Relaxed structures: Ge3Si3N8

In Ge3Si3N8, one N atom in 16 (next to 3 Si) was replaced by O or S. All runs used one cell of 28 atoms, in which the atoms and the lattice relaxed.

O substituting for N (next to 3 Si) in Ge3Si3N8 (P-6), 1 in 16, relaxed in PBE (Quantum ESPRESSO):
{"group": "P-6", "cell": {"a": 7.958, "c": 6.055}, "sites": [["Ge", "6l", 0.0667, 0.5049, 0.2507], ["N", "1b", 0, 0, 0.5], ["N", "2h", "1/3", "2/3", 0.25], ["N", "3j", 0.3656, 0.0159, 0], ["N", "3k", 0.3709, 0.0203, 0.5], ["N", "6l", 0.3177, 0.2886, 0.2493], ["O", "1a", 0, 0, 0], ["Si", "3j", 0.263, 0.1618, 0], ["Si", "3k", 0.2528, 0.1543, 0.5]]}

S substituting for N (next to 3 Si) in Ge3Si3N8 (P-6), 1 in 16, relaxed in PBE (Quantum ESPRESSO):
{"group": "P-6", "cell": {"a": 8.135, "c": 6.04}, "sites": [["Ge", "6l", 0.0703, 0.5054, 0.2553], ["N", "1b", 0, 0, 0.5], ["N", "2h", "1/3", "2/3", 0.2482], ["N", "3j", 0.3839, 0.0233, 0], ["N", "3k", 0.3489, 0.0025, 0.5], ["N", "6l", 0.3392, 0.2958, 0.2558], ["S", "1a", 0, 0, 0], ["Si", "3j", 0.3034, 0.1816, 0], ["Si", "3k", 0.2519, 0.1522, 0.5]]}
